Relaxed structures: VHfCN

In VHfCN, every Hf atom was replaced by Ti or Zr. Each began in the structure of VHfCN, and the atoms and the lattice relaxed within its symmetry.

VHfCN (R3m), unstable to distortion according to a learned potential, relaxed in optB88-vdW (CP2K):
{"group": "R3m", "cell": {"a": 3.109, "c": 15.061}, "sites": [["C", "3a", 0, 0, 0.994], ["Hf", "3a", 0, 0, 0.7495], ["N", "3a", 0, 0, 0.5037], ["V", "3a", 0, 0, 0.2528]]}

VTiCN (R3m), relaxed in optB88-vdW (CP2K):
{"group": "R3m", "cell": {"a": 2.978, "c": 14.665}, "sites": [["C", "3a", 0, 0, 0.9977], ["N", "3a", 0, 0, 0.5013], ["Ti", "3a", 0, 0, 0.7486], ["V", "3a", 0, 0, 0.2524]]}

VZrCN (R3m), relaxed in optB88-vdW (CP2K):
{"group": "R3m", "cell": {"a": 3.137, "c": 15.216}, "sites": [["C", "3a", 0, 0, 0.0085], ["N", "3a", 0, 0, 0.4936], ["V", "3a", 0, 0, 0.7473], ["Zr", "3a", 0, 0, 0.2507]]}

VTiCN (R3m), held on the lattice of VHfCN, relaxed in r2SCAN (VASP):
{"group": "R3m", "cell": {"a": 3.096, "c": 15.038}, "sites": [["C", "3a", 0, 0, 0.9975], ["N", "3a", 0, 0, 0.5009], ["Ti", "3a", 0, 0, 0.748], ["V", "3a", 0, 0, 0.2536]]}

VTiCN (R3m), held on the lattice of VHfCN, relaxed in PBEsol (VASP):
{"group": "R3m", "cell": {"a": 3.076, "c": 14.934}, "sites": [["C", "3a", 0, 0, 0.0026], ["N", "3a", 0, 0, 0.4988], ["Ti", "3a", 0, 0, 0.2517], ["V", "3a", 0, 0, 0.7469]]}

VTiCN (R3m), held on the lattice of VHfCN, relaxed in optB88-vdW (CP2K):
{"group": "R3m", "cell": {"a": 3.109, "c": 15.061}, "sites": [["C", "3a", 0, 0, 0.9977], ["N", "3a", 0, 0, 0.5009], ["Ti", "3a", 0, 0, 0.7481], ["V", "3a", 0, 0, 0.2533]]}
